Trigonal Hf2Zr2O from first principles

Hf2Zr2O was modelled from Hf2Zr2N (P-3m1) by replacing N by O.

How was it computed?
r2SCAN: meta-GGA DFT (our DFT code), gave the structure
HSE06: hybrid DFT (our DFT code), relaxed for itself

Computing times, on virtual CPUs of a shared AMD EPYC server
Method | k-points | One run
r2SCAN (our DFT code) | 13×13×4 | 48 s on 1 CPU
r2SCAN (VASP) | 13×13×4 | not given
mBEEF (VASP) | 13×13×4 | not given
r2SCAN+D3(BJ) (our DFT code) | 13×13×4 | 38 s on 1 CPU
HSE06 (our DFT code) | 11×11×3 | 42 s on 4 CPUs
HSE12s (our DFT code) | 11×11×3 | 46 s on 4 CPUs
One run is the wall time to compute the 5-atom cell from scratch, at fixed geometry with those k-points, plus any analysis of its bands, orbitals and charges, which differs between methods.

The plasma energy is the unscreened one, from the bands' slopes on the Fermi surface, which was sampled on a fine grid of its own, and not on the k-mesh. It is not the plasmon's energy, which is shifted by transitions between bands. Among metals that have been measured, Drude fits to optical data mostly come within 10% of such values for simple and noble metals. They are up to about 40% lower for transition metals and their compounds, and lower still for strongly correlated ones. The mean over directions is a root mean square. Spin-orbit coupling can matter with Hf: in tests on metals with 5d elements, it lowered the plasma energy by 5% typically and 17% at most. The product ρλ of resistivity and mean free path follows from the Fermi surface alone, which was sampled on a fine grid of its own, and not on the k-mesh. It assumes one mean free path λ for all electrons, and gives neither ρ nor λ by itself. The smaller it is, the less resistivity a thin film's or wire's surfaces add. As a guide to real films it is rough: among metals that have been measured, fits to resistivity against thickness match it for some, and are larger for most, at times tenfold. The mean over directions is a harmonic one, and can be far from the value in any one direction: here the values in the basal plane and along c differ by a factor of up to 1.8. Spin-orbit coupling can matter with Hf: in tests on W and Pt, it raised ρλ by 10 to 25%. HSE06 tends to make a metal's bands too wide and its moments too large, so a GGA is often nearer to measurement.

Where are the atoms?
The crystal is trigonal (P-3m1). Its primitive cell in POSCAR format:
Hf2Zr2O
1.0
3.2227 0 0
-1.6114 2.791 0
0 0 10.4193
O Zr Hf
1 2 2
Direct
0 0 0
0.3333 0.6667 0.6314
0.6667 0.3333 0.3686
0.3333 0.6667 0.1311
0.6667 0.3333 0.8689

What does the calculation predict?
Property | Method and value
Formation energy (eV/atom) | r2SCAN gives −1.050, HSE06 gives −0.998
Volume per atom (Å³) | r2SCAN gives 18.74, HSE06 gives 18.80
Drude plasma energy (mean over directions), in eV | r2SCAN gives 3.02
Resistivity times mean free path, ρλ (mean over directions), in 10⁻¹⁶ Ω m² | r2SCAN gives 19.9

It has no band gap in r2SCAN, and the states at the Fermi level are mainly Zr d and Hf d. It has none in HSE06 or HSE12s either. PBEsol in our DFT code disagrees on the resistivity times mean free path, ρλ (mean over directions), giving 14.3 × 10⁻¹⁶ Ω m².

What is known of its stability?
At 0 K, PBEsol in our DFT code finds it unstable against strain, though HSE06 finds no imaginary vibration at the zone centre.